TiTaMo2Ge2 (P4mm)

TiTaMo2Ge2 was derived from TiTaV2Ge2 (P4mm) by replacing V by Mo.

Our DFT code relaxed the cell in r2SCAN, with our DFT code's soft PAW datasets, plane waves to 500 eV, Gaussian smearing of 0.1 eV. A copy was also relaxed with the hybrid HSE06 (our DFT code), the machine-learned potential SevenNet-0 and LDA (VASP).

Computing times, on virtual CPUs of a shared Intel Xeon server
Method | k-points | One run
r2SCAN (our DFT code) | 11×11×5 | 2.1 min on 1 CPU
r2SCAN (VASP) | 11×11×5 | not given
LDA (VASP) | 11×11×5 | not given
r2SCAN (our DFT code, second run) | 11×11×5 | 84 s on 1 CPU
MS-B86bl (VASP) | 11×11×5 | not given
HSE06 (our DFT code) | 9×9×4 | 3.9 min on 6 CPUs
SevenNet-0 | n/a | under 1 s on 1 CPU
PBEsol+DMFT (w2dynamics) | 12×12×6 | not given
One run is the wall time to compute the 6-atom cell from scratch, at fixed geometry with those k-points, plus any analysis of its bands, orbitals and charges, which differs between methods. DMFT's k-points and times are for primitive cells, which can have fewer atoms, and one run covers its bands and all the iterations of its loop.

A machine-learned potential finds that this structure, once disturbed, distorts and gains at least 7 meV per atom. HSE06 tends to make a metal's bands too wide and its moments too large, so a GGA is often nearer to measurement. The density of states is a broadened average over interpolated bands, and can be 20% or more from the value at the Fermi level itself.

Tetragonal, P4mm (No. 99), with a = 3.696 Å, c = 7.061 Å
Ti 1a (0, 0, 0.985)
Mo 2c (0, 1/2, 0.636)
Ge 1a (0, 0, 0.354), 1b (1/2, 1/2, 0.915)
Ta 1b (1/2, 1/2, 0.284)

Property | Method and value
Formation energy (eV/atom) | r2SCAN gives −0.300, HSE06 gives −0.324, SevenNet-0 gives −0.434, LDA gives −0.322
Volume per atom (Å³) | r2SCAN gives 16.08, HSE06 gives 15.93, SevenNet-0 gives 16.47, LDA gives 15.56
Density of states at E_F (states/eV per atom) | r2SCAN gives 0.70, HSE06 gives 0.57, LDA gives 0.71
Highest phonon at Γ (cm⁻¹) | r2SCAN gives 274, SevenNet-0 gives 227

It has no band gap in r2SCAN, and the states at the Fermi level are mainly Mo d and Ti d. It has none in HSE06 either. Dynamical mean-field theory (PBEsol+DMFT in w2dynamics; U = 3.2 eV and J = 0.53 eV on Mo d; U = 3.7 eV and J = 0.57 eV on Ti d) describes the paramagnet at 600 K. Such results depend on U and J. The paramagnet is a Fermi liquid. It has a mass enhancement of 1.1 and no large unscreened d moment.

At 0 K, r2SCAN finds no imaginary vibration at the zone centre, though PBEsol in our DFT code finds it unstable against strain.